Relaxed structures: TiCoCu2

Films of TiCoCu2 with (110) faces were cut to different thicknesses. Each has the bulk's composition, and bare surfaces. Indices refer to the conventional cell of the ordered crystal (Pmmm). On the tetragonal axes of the simpler crystal in which Ti and Co aren't told apart, (110) is of the type {101}. The in-plane lattice was held at the bulk's, and all atoms relaxed.

The (110) surface of TiCoCu2 (Pmmm), 4.3 Å film, spin-polarized, relaxed in PBE (VASP):
8
Lattice="4.8985 0 0 0 4.7166 0 0 0 15.1657" pbc="T T F"
Ti 0 1.053 6.424
Cu 1.242 3.36 6.499
Cu 3.657 3.36 6.499
Co 2.449 0.971 6.683
Co 2.449 4.189 8.483
Cu 1.242 1.8 8.667
Cu 3.657 1.8 8.667
Ti 0 4.107 8.742

The (110) surface of TiCoCu2 (Pmmm), 8.7 Å film, spin-polarized, relaxed in PBE (VASP):
16
Lattice="4.8985 0 0 0 4.7166 0 0 0 19.4971" pbc="T T F"
Ti 0 1.013 6.383
Cu 1.266 3.307 6.518
Cu 3.633 3.307 6.518
Co 2.449 0.89 6.708
Ti 0 4.235 8.632
Cu 1.257 1.876 8.673
Cu 3.642 1.876 8.673
Co 2.449 4.211 8.694
Cu 1.257 0.435 10.824
Cu 3.642 0.435 10.824
Co 2.449 2.817 10.803
Ti 0 2.792 10.865
Co 2.449 1.421 12.789
Cu 1.266 3.721 12.979
Cu 3.633 3.721 12.979
Ti 0 1.298 13.114
